Relaxed structures: La3Ni2N6

Hydrostatic pressure was applied to La3Ni2N6. The atoms and the lattice relaxed at each pressure.

La3Ni2N6 (I4/mmm), at 1.5 GPa, relaxed in r2SCAN (VASP):
{"group": "I4/mmm", "cell": {"a": 3.8, "c": 20.115}, "sites": [["La", "2a", 0, 0, 0], ["La", "4e", 0, 0, 0.1812], ["N", "4e", 0, 0, 0.303], ["N", "8g", 0, 0.5, 0.0874], ["Ni", "4e", 0, 0, 0.3952]]}

La3Ni2N6 (I4/mmm), at 1.5 GPa, relaxed in PBEsol (VASP):
{"group": "I4/mmm", "cell": {"a": 3.766, "c": 19.899}, "sites": [["La", "2a", 0, 0, 0], ["La", "4e", 0, 0, 0.1812], ["N", "4e", 0, 0, 0.3023], ["N", "8g", 0, 0.5, 0.0872], ["Ni", "4e", 0, 0, 0.3954]]}

La3Ni2N6 (I4/mmm), at 3 GPa, relaxed in r2SCAN (VASP):
{"group": "I4/mmm", "cell": {"a": 3.789, "c": 20.053}, "sites": [["La", "2a", 0, 0, 0], ["La", "4e", 0, 0, 0.1813], ["N", "4e", 0, 0, 0.3028], ["N", "8g", 0, 0.5, 0.0874], ["Ni", "4e", 0, 0, 0.3953]]}

La3Ni2N6 (I4/mmm), at 3 GPa, relaxed in PBEsol (VASP):
{"group": "I4/mmm", "cell": {"a": 3.756, "c": 19.833}, "sites": [["La", "2a", 0, 0, 0], ["La", "4e", 0, 0, 0.1813], ["N", "4e", 0, 0, 0.3022], ["N", "8g", 0, 0.5, 0.0872], ["Ni", "4e", 0, 0, 0.3956]]}

La3Ni2N6 (I4/mmm), at 6 GPa, relaxed in r2SCAN (VASP):
{"group": "I4/mmm", "cell": {"a": 3.77, "c": 19.928}, "sites": [["La", "2a", 0, 0, 0], ["La", "4e", 0, 0, 0.1814], ["N", "4e", 0, 0, 0.3027], ["N", "8g", 0, 0.5, 0.0873], ["Ni", "4e", 0, 0, 0.3956]]}

La3Ni2N6 (I4/mmm), at 6 GPa, relaxed in PBEsol (VASP):
{"group": "I4/mmm", "cell": {"a": 3.737, "c": 19.706}, "sites": [["La", "2a", 0, 0, 0], ["La", "4e", 0, 0, 0.1813], ["N", "4e", 0, 0, 0.3021], ["N", "8g", 0, 0.5, 0.0871], ["Ni", "4e", 0, 0, 0.396]]}
